Relaxed structures: Na2BrI

In Na2BrI, every Na atom was replaced by K or Rb. Each began in the structure of Na2BrI, and the atoms and the lattice relaxed within its symmetry.

Na2BrI (R-3m), relaxed in BEEF-vdW (VASP):
{"group": "R-3m", "cell": {"a": 4.437, "c": 21.826}, "sites": [["Br", "3b", 0, 0, 0.5], ["I", "3a", 0, 0, 0], ["Na", "6c", 0, 0, 0.2438]]}

Na2BrI (R-3m), relaxed in optB88-vdW (SIESTA):
{"group": "R-3m", "cell": {"a": 4.405, "c": 21.528}, "sites": [["Br", "3b", 0, 0, 0.5], ["I", "3a", 0, 0, 0], ["Na", "6c", 0, 0, 0.2442]]}

K2BrI (R-3m), relaxed in HSE06 (VASP):
{"group": "R-3m", "cell": {"a": 4.875, "c": 23.998}, "sites": [["Br", "3b", 0, 0, 0.5], ["I", "3a", 0, 0, 0], ["K", "6c", 0, 0, 0.2444]]}

K2BrI (R-3m), relaxed in PBEsol (GPAW):
{"group": "R-3m", "cell": {"a": 4.772, "c": 23.501}, "sites": [["Br", "3b", 0, 0, 0.5], ["I", "3a", 0, 0, 0], ["K", "6c", 0, 0, 0.2442]]}

K2BrI (R-3m), relaxed in r2SCAN (VASP):
{"group": "R-3m", "cell": {"a": 4.84, "c": 23.774}, "sites": [["Br", "3b", 0, 0, 0.5], ["I", "3a", 0, 0, 0], ["K", "6c", 0, 0, 0.2441]]}

K2BrI (R-3m), relaxed in BEEF-vdW (VASP):
{"group": "R-3m", "cell": {"a": 4.95, "c": 24.32}, "sites": [["Br", "3b", 0, 0, 0.5], ["I", "3a", 0, 0, 0], ["K", "6c", 0, 0, 0.2444]]}

K2BrI (R-3m), relaxed in optB88-vdW (SIESTA):
{"group": "R-3m", "cell": {"a": 4.813, "c": 23.635}, "sites": [["Br", "3b", 0, 0, 0.5], ["I", "3a", 0, 0, 0], ["K", "6c", 0, 0, 0.2442]]}

Rb2BrI (R-3m), relaxed in HSE06 (VASP):
{"group": "R-3m", "cell": {"a": 5.09, "c": 25.063}, "sites": [["Br", "3b", 0, 0, 0.5], ["I", "3a", 0, 0, 0], ["Rb", "6c", 0, 0, 0.2446]]}

Rb2BrI (R-3m), relaxed in PBEsol (GPAW):
{"group": "R-3m", "cell": {"a": 4.989, "c": 24.592}, "sites": [["Br", "3b", 0, 0, 0.5], ["I", "3a", 0, 0, 0], ["Rb", "6c", 0, 0, 0.2444]]}

Rb2BrI (R-3m), relaxed in r2SCAN (VASP):
{"group": "R-3m", "cell": {"a": 5.059, "c": 24.865}, "sites": [["Br", "3b", 0, 0, 0.5], ["I", "3a", 0, 0, 0], ["Rb", "6c", 0, 0, 0.2442]]}

Rb2BrI (R-3m), relaxed in BEEF-vdW (VASP):
{"group": "R-3m", "cell": {"a": 5.176, "c": 25.422}, "sites": [["Br", "3b", 0, 0, 0.5], ["I", "3a", 0, 0, 0], ["Rb", "6c", 0, 0, 0.2446]]}

Rb2BrI (R-3m), relaxed in optB88-vdW (SIESTA):
{"group": "R-3m", "cell": {"a": 5.021, "c": 24.672}, "sites": [["Br", "3b", 0, 0, 0.5], ["I", "3a", 0, 0, 0], ["Rb", "6c", 0, 0, 0.2442]]}
